Relaxed structures: WMoS4

A uniaxial stress strained WMoS4 along [11-20]. Positive strain is tensile. The atoms and the rest of the lattice relaxed, so that the only stress is the imposed one.

WMoS4 (R3m), relaxed in PBE+D3(BJ) (VASP):
{"group": "R3m", "cell": {"a": 3.154, "c": 36.072}, "sites": [["Mo", "3a", 0, 0, 0.5002], ["S", "3a", 0, 0, 0.2898], ["S", "3a", 0, 0, 0.377], ["S", "3a", 0, 0, 0.7902], ["S", "3a", 0, 0, 0.8768], ["W", "3a", 0, 0, 0.0001]]}

WMoS4 (R3m), +1% uniaxial strain along [11-20], relaxed in PBE+D3(BJ) (VASP):
{"group": "Cm", "cell": {"a": 5.451, "b": 3.186, "c": 12.132, "beta": 98.45}, "sites": [["Mo", "2a", 0.0003, 0.5, 0.4995], ["S", "2a", 0.1236, 0.5, 0.869], ["S", "2a", 0.1238, 0, 0.3697], ["S", "2a", 0.2087, 0, 0.6294], ["S", "2a", 0.2091, 0.5, 0.1306], ["W", "2a", 0.0005, 0, 0.9998]]}

WMoS4 (R3m), +2% uniaxial strain along [11-20], relaxed in PBE+D3(BJ) (VASP):
{"group": "Cm", "cell": {"a": 5.439, "b": 3.217, "c": 12.102, "beta": 98.27}, "sites": [["Mo", "2a", 0.0008, 0.5, 0.4995], ["S", "2a", 0.1243, 0.5, 0.8691], ["S", "2a", 0.1244, 0, 0.3698], ["S", "2a", 0.2076, 0, 0.6293], ["S", "2a", 0.208, 0.5, 0.1305], ["W", "2a", 0.001, 0, 0.9997]]}

WMoS4 (R3m), +3% uniaxial strain along [11-20], relaxed in PBE+D3(BJ) (VASP):
{"group": "Cm", "cell": {"a": 5.425, "b": 3.249, "c": 12.069, "beta": 98.1}, "sites": [["Mo", "2a", 0.0013, 0.5, 0.4995], ["S", "2a", 0.1249, 0.5, 0.8692], ["S", "2a", 0.1251, 0, 0.3699], ["S", "2a", 0.2064, 0, 0.6293], ["S", "2a", 0.2068, 0.5, 0.1304], ["W", "2a", 0.0015, 0, 0.9997]]}

WMoS4 (R3m), +3% uniaxial strain along [11-20], other dimensions held, relaxed in PBE+D3(BJ) (VASP):
{"group": "Cm", "cell": {"a": 5.463, "b": 3.249, "c": 12.162, "beta": 98.61}, "sites": [["Mo", "2a", 0.001, 0.5, 0.4995], ["S", "2a", 0.1229, 0.5, 0.8702], ["S", "2a", 0.1232, 0, 0.3709], ["S", "2a", 0.2087, 0, 0.6283], ["S", "2a", 0.2091, 0.5, 0.1294], ["W", "2a", 0.0011, 0, 0.9997]]}
